Relaxed structures: ZrSiC2

Films of ZrSiC2 with (10-10) faces were cut to different thicknesses. Each has the bulk's composition, and bare surfaces. Indices refer to the conventional cell of the ordered crystal (P63mc). The in-plane lattice was held at the bulk's, and all atoms relaxed.

The (10-10) surface of ZrSiC2 (P63mc), 5.7 Å film, relaxed in r2SCAN (VASP):
16
Lattice="3.3072 0 0 0 11.2526 0 0 0 17.7429" pbc="T T F"
Zr 0 1.037 6.236
C 1.654 11.142 6.824
Si 1.654 9.388 7.273
C 0 8.608 7.647
C 0 2.524 7.656
C 1.654 5.241 7.977
Si 1.654 3.453 8.145
Zr 0 6.409 8.543
Zr 1.654 0.783 9.2
Si 0 9.079 9.598
C 0 10.868 9.765
C 1.654 2.981 10.096
C 1.654 8.15 10.087
Si 0 3.762 10.47
C 0 5.515 10.919
Zr 1.654 6.663 11.507

The (10-10) surface of ZrSiC2 (P63mc), 8.5 Å film, relaxed in r2SCAN (VASP):
24
Lattice="3.3072 0 0 0 11.2526 0 0 0 20.5886" pbc="T T F"
Zr 0 0.947 6.146
C 1.654 11.053 6.815
C 0 2.49 7.494
Si 1.654 9.379 7.51
C 1.654 5.238 7.785
C 0 8.649 8.025
Si 1.654 3.459 8.06
Zr 0 6.293 8.518
Zr 1.654 0.89 9.033
C 1.654 2.94 9.948
Si 0 9.25 9.904
C 0 11.112 9.935
C 1.654 8.566 10.641
Si 0 3.624 10.684
C 0 5.486 10.653
Zr 1.654 6.517 11.556
Zr 0 0.667 12.071
Si 1.654 9.085 12.529
C 0 3.023 12.563
C 1.654 10.864 12.804
Si 1.654 3.753 13.079
C 0 8.117 13.094
C 1.654 5.427 13.774
Zr 0 6.573 14.443

The (10-10) surface of ZrSiC2 (P63mc), 11.4 Å film, relaxed in r2SCAN (VASP):
32
Lattice="3.3072 0 0 0 11.2526 0 0 0 23.4343" pbc="T T F"
Zr 0 0.808 6.144
C 1.654 10.936 6.855
C 0 2.395 7.453
C 1.654 5.164 7.625
Si 1.654 9.318 7.673
Si 1.654 3.41 7.985
C 0 8.593 8.226
Zr 0 6.205 8.376
Zr 1.654 0.913 8.997
C 1.654 2.971 9.922
C 0 11.137 9.918
Si 0 9.273 10.106
C 0 5.574 10.508
Si 0 3.689 10.687
C 1.654 8.714 10.935
Zr 1.654 6.503 11.501
Zr 0 0.877 11.933
C 0 3.088 12.499
Si 1.654 9.315 12.747
C 1.654 11.2 12.926
Si 1.654 3.646 13.328
C 1.654 5.511 13.516
C 0 8.597 13.512
Zr 0 6.54 14.437
Zr 1.654 0.578 15.059
C 1.654 2.967 15.208
Si 0 9.037 15.449
Si 0 3.692 15.761
C 0 10.79 15.809
C 1.654 8.021 15.981
C 0 5.31 16.579
Zr 1.654 6.434 17.29

The (10-10) surface of ZrSiC2 (P63mc), 14.2 Å film, relaxed in r2SCAN (VASP):
40
Lattice="3.3072 0 0 0 11.2526 0 0 0 26.2801" pbc="T T F"
Zr 0 0.717 6.151
C 1.654 10.844 6.859
C 0 2.302 7.475
C 1.654 5.073 7.589
Si 1.654 9.264 7.756
Si 1.654 3.336 8
Zr 0 6.131 8.316
C 0 8.524 8.307
Zr 1.654 0.857 8.978
C 0 11.076 9.887
C 1.654 2.904 9.97
Si 0 9.232 10.189
C 0 5.546 10.436
Si 0 3.69 10.716
C 1.654 8.7 11.062
Zr 1.654 6.476 11.422
Zr 0 0.976 11.842
C 0 3.181 12.553
C 1.654 0.042 12.823
Si 1.654 9.38 12.863
Si 1.654 3.754 13.417
C 1.654 5.668 13.457
C 0 8.807 13.727
Zr 0 6.603 14.438
Zr 1.654 0.849 14.858
C 1.654 3.074 15.218
Si 0 9.316 15.564
C 0 11.172 15.844
Si 0 3.606 16.091
C 1.654 8.531 16.31
C 0 5.45 16.393
Zr 1.654 6.483 17.302
Zr 0 0.505 17.964
C 0 2.898 17.973
Si 1.654 8.962 18.28
Si 1.654 3.638 18.524
C 1.654 10.7 18.691
C 0 7.928 18.805
C 1.654 5.217 19.421
Zr 0 6.343 20.129
